Relaxed structures: WO3

The amount of Si in WO3 was varied, by putting it in place of one O atom (site 1 of 2) in cells of 36, 24 and 12 atoms. In each cell the atoms and the lattice relaxed.

WO3 (P6/mmm), relaxed in PBEsol (our DFT code):
{"group": "P6/mmm", "cell": {"a": 7.389, "c": 3.8}, "sites": [["O", "3g", 0, 0.5, 0.5], ["O", "6l", 0.2146, 0.4291, 0], ["W", "3f", 0, 0.5, 0]]}

WO3 (P6/mmm), relaxed in TM (VASP):
{"group": "P6/mmm", "cell": {"a": 7.434, "c": 3.824}, "sites": [["O", "3g", 0, 0.5, 0.5], ["O", "6l", 0.2141, 0.4283, 0], ["W", "3f", 0, 0.5, 0]]}

WO3 (P6/mmm), relaxed in HISS (our DFT code):
{"group": "P6/mmm", "cell": {"a": 7.317, "c": 3.766}, "sites": [["O", "3g", 0, 0.5, 0.5], ["O", "6l", 0.2142, 0.4284, 0], ["W", "3f", 0, 0.5, 0]]}

WO3 (P6/mmm), relaxed in vdW-DF-C09 (SIESTA):
{"group": "P6/mmm", "cell": {"a": 7.412, "c": 3.814}, "sites": [["O", "3g", 0, 0.5, 0.5], ["O", "6l", 0.2139, 0.4278, 0], ["W", "3f", 0, 0.5, 0]]}

Si substituting for O (site 1 of 2) in WO3 (P6/mmm), 3.7% Si, relaxed in PBEsol (our DFT code):
36
Lattice="7.3417 -0.031 3.8261 -3.7801 6.5362 3.9846 -3.6376 -6.3493 3.8148" pbc="T T T"
O -1.814 -3.126 1.907
O -1.845 3.266 2.023
W -1.838 -3.005 3.7
O 2.364 -1.402 3.733
O 0.012 -2.794 3.839
O 4.92 1.364 3.837
O -3.624 -3.601 3.905
W 1.903 -3.24 3.902
O -2.344 -1.299 3.925
W 3.66 -0.028 3.897
O -2.396 1.442 3.853
O -0.007 2.82 3.952
W -1.881 3.225 4.021
O -3.702 3.78 3.976
O 2.266 1.353 4.144
W 1.832 3.148 4.063
O -1.232 5.106 4.052
Si -0.984 -5.122 5.56
O 3.703 -0.086 5.741
O -3.797 0.226 5.729
O -1.638 -3.629 5.807
O 1.876 -3.174 5.773
O -1.906 3.186 5.899
O 1.778 3.398 5.859
W -3.536 -0.037 7.441
O -2.259 -1.308 7.455
W 3.542 0.119 7.575
O 2.31 1.493 7.618
O 0.013 -2.709 7.748
O 2.356 -1.321 7.696
W 1.789 3.368 7.746
O 1.197 5.173 7.704
W 1.865 -3.156 7.789
O -0.055 2.859 7.816
O -5.096 1.372 7.932
O -2.447 1.406 7.917

Si substituting for O (site 1 of 2) in WO3 (P6/mmm), 3.7% Si, relaxed in r2SCAN (our DFT code):
36
Lattice="7.311 -0.0351 3.8405 -3.7835 6.5324 4.0292 -3.6225 -6.3222 3.8366" pbc="T T T"
O -1.793 -3.08 1.908
O -1.821 3.24 2.057
W -1.816 -2.959 3.69
O 2.324 -1.422 3.773
O -3.593 -3.601 3.934
O 0.02 -2.799 3.879
W 3.568 -0.011 3.901
O -2.394 1.434 3.891
O 4.888 1.358 3.892
W 1.921 -3.27 3.988
O -2.325 -1.277 3.954
O -0.01 2.817 4.014
O -3.68 3.805 4.019
W -1.864 3.182 4.129
W 1.844 3.179 4.09
O -1.224 5.099 4.108
O 2.24 1.383 4.242
Si -1.039 -5.114 5.591
O -3.855 0.281 5.745
O 1.893 -3.205 5.81
O 3.668 -0.107 5.773
O -1.651 -3.628 5.857
O 1.777 3.492 5.882
O -1.913 3.149 5.959
O -2.264 -1.282 7.393
W -3.553 -0.028 7.432
W 3.461 0.138 7.57
O 2.272 1.516 7.597
O 2.331 -1.323 7.747
O 0.026 -2.677 7.788
W 1.787 3.449 7.765
O 1.157 5.206 7.75
W 1.879 -3.184 7.907
O -0.056 2.865 7.87
O -5.081 1.369 8.014
O -2.454 1.379 7.991

Si substituting for O (site 1 of 2) in WO3 (P6/mmm), 3.7% Si, relaxed in vdW-DF-C09 (SIESTA):
36
Lattice="7.3534 -0.0233 3.821 -3.7926 6.5494 4.005 -3.6502 -6.3476 3.81" pbc="T T T"
O -1.816 -3.101 1.904
O -1.844 3.272 2.044
W -1.838 -2.995 3.716
O 2.347 -1.405 3.708
O -2.393 1.429 3.845
O 4.919 1.369 3.835
O -3.628 -3.615 3.914
O 0.018 -2.787 3.852
W 3.633 -0.024 3.885
O -2.358 -1.282 3.982
O -0.005 2.814 3.965
W -1.877 3.215 4.025
O -3.699 3.814 3.992
W 1.845 3.18 4.058
O -1.225 5.118 4.116
O 2.265 1.369 4.203
Si -1.034 -5.16 5.563
O 3.713 -0.129 5.743
O -3.86 0.314 5.735
O -1.658 -3.627 5.811
O 1.902 -3.161 5.78
O -1.926 3.148 5.925
O 1.781 3.479 5.857
O -2.265 -1.297 7.365
W -3.558 -0.021 7.44
W 3.526 0.131 7.571
O 2.299 1.526 7.578
O 0.011 -2.681 7.731
O 2.329 -1.298 7.713
O 1.197 5.216 7.7
W 1.871 -3.16 7.777
O -0.049 2.869 7.825
W 1.798 3.413 7.753
O -5.127 1.389 7.927
W -1.883 3.288 7.898
O -2.454 1.393 7.997

Si substituting for O (site 1 of 2) in WO3 (P6/mmm), 5.56% Si, relaxed in PBEsol (our DFT code):
24
Lattice="7.4513 0.0025 0.0599 -3.7235 6.4342 -0.029 0.0655 0.0012 7.5576" pbc="T T T"
W 3.771 0.009 0.055
O 4.984 1.399 0.203
O 1.256 5.046 0.174
O 1.937 3.101 1.898
O -1.798 3.345 1.867
Si 2.02 0.008 2.482
O 2.479 1.231 3.711
O 5.301 1.39 3.723
W -1.616 3.267 3.734
O 1.576 5.058 3.691
O -1.247 5.215 3.679
O 0.153 2.831 3.755
W 2.11 3.18 3.767
O 3.879 3.615 3.795
W 4.174 0.007 3.938
O -1.773 3.241 5.618
O 1.942 3.207 5.647
O 3.872 0.003 5.728
O 2.451 1.368 7.524
O 0.022 2.746 7.538
O -1.276 5.082 7.498
W 1.791 3.121 7.556
W 5.52 3.333 7.583
O 3.748 3.701 7.56

Si substituting for O (site 1 of 2) in WO3 (P6/mmm), 11.1% Si, spin-polarized, relaxed in PBEsol (our DFT code) (doubtful):
12
Lattice="0.0473 0.0272 3.7663 7.4558 -0.0148 0.0826 -3.7408 6.4601 0.0002" pbc="T T T"
O 2.173 1.395 0.037
W 3.495 0.031 0.105
O -0.271 2.824 0.055
O -1.466 5.126 0.07
O 4.718 1.454 0.172
W 5.317 3.266 0.164
O 3.42 4.036 0.186
O 1.295 5.241 0.212
Si 2.721 5.232 1.27
O 1.742 3.574 1.943
O 5.301 3.305 2.048
W 1.571 3.131 3.793

Si substituting for O (site 1 of 2) in WO3 (P6/mmm), 11.1% Si, spin-polarized, relaxed in TM (VASP):
12
Lattice="0.0507 0.0306 3.7807 7.4996 -0.0174 0.089 -3.765 6.4972 0.0027" pbc="T T T"
W 3.521 0.017 0.098
O -0.273 2.83 0.065
O -1.48 5.158 0.068
O 4.754 1.452 0.189
W 5.336 3.277 0.184
O 3.441 4.056 0.203
O 1.306 5.266 0.206
Si 2.73 5.257 1.285
O 1.763 3.657 1.954
O 5.326 3.323 2.072
O 2.235 1.427 3.802
W 1.579 3.141 3.807

Si substituting for O (site 1 of 2) in WO3 (P6/mmm), 11.1% Si, spin-polarized, relaxed in vdW-DF-C09 (SIESTA):
12
Lattice="0.0476 0.0334 3.77 7.4695 -0.0142 0.0831 -3.7473 6.4776 0.0104" pbc="T T T"
W 3.508 0.017 0.098
O -0.277 2.817 0.069
O -1.485 5.136 0.067
O 4.742 1.44 0.184
W 5.316 3.271 0.173
O 3.43 4.047 0.183
O 1.294 5.25 0.194
Si 2.755 5.288 1.311
O 1.744 3.63 1.954
O 5.298 3.313 2.057
O 2.224 1.422 3.801
W 1.576 3.144 3.808
